Computed properties of WTa3C4 (P2/m)

This crystal was built from WMo3N4 (P63mc; itself made from MoN by substitution) by rearranging the Mo and W atoms into a pattern of space group P2/m, then replacing Mo by Ta, then replacing N by C.

Method
The geometry is from PBE (VASP, 520 eV cutoff) under symmetry constraints. Values from the machine-learned potential SevenNet-0 follow a separate relaxation.

Computing times, on virtual CPUs of a shared server
Method | k-points | One run
PBE (VASP) | 7×12×6 | 4.6 min on 1 CPU
r2SCAN (VASP) | 7×12×6 | 2.1 min on 6 CPUs
SevenNet-0 | n/a | under 1 s on 1 CPU
One run is the wall time to compute the 8-atom cell from scratch, at fixed geometry with those k-points, plus any analysis of its bands, orbitals and charges, which differs between methods.

The density of states is a broadened average over interpolated bands, and can be 20% or more from the value at the Fermi level itself. The formation energy's elemental references include diamond-cubic C.

Properties
Formation energy (eV/atom): PBE gives −0.188, SevenNet-0 gives −0.238
Volume per atom (Å³): PBE gives 11.51, SevenNet-0 gives 11.50
Bulk modulus (GPa): SevenNet-0 gives 313
Density of states at E_F (states/eV per atom): PBE gives 0.54

It has no band gap in PBE, and the states at the Fermi level are mainly Ta d and W d.

Stability
At 0 K, SevenNet-0 finds no imaginary vibration in a supercell of 32 atoms.

Structure
The crystal is monoclinic (P2/m). Its primitive cell in extended XYZ format, in Å:
8
Lattice="4.6045 -2.6584 -0.002 1.5348 2.6583 0 -0.0017 0.001 5.642" pbc="T T T"
C 3.104 -1.792 4.229
C 4.642 -0.908 1.366
C 1.539 0.884 4.246
C 1.541 -0.89 1.384
Ta 0.021 -0.012 2.807
Ta 3.089 -0.011 5.627
Ta 3.09 -0.012 2.806
W 0.02 -0.011 5.628